Relaxed structures: AuZn

In AuZn, every Au atom was replaced by Cu, Ag or Hf. Each began in the structure of AuZn, and the atoms and the lattice relaxed within its symmetry.

HfZn (Pm-3m), relaxed in WC (GPAW):
{"group": "Pm-3m", "cell": {"a": 3.262}, "sites": [["Hf", "1a", 0, 0, 0], ["Zn", "1b", 0.5, 0.5, 0.5]]}

CuZn (Pm-3m), held on the lattice of AuZn, relaxed in WC (GPAW):
{"group": "Pm-3m", "cell": {"a": 3.14}, "sites": [["Cu", "1a", 0, 0, 0], ["Zn", "1b", 0.5, 0.5, 0.5]]}
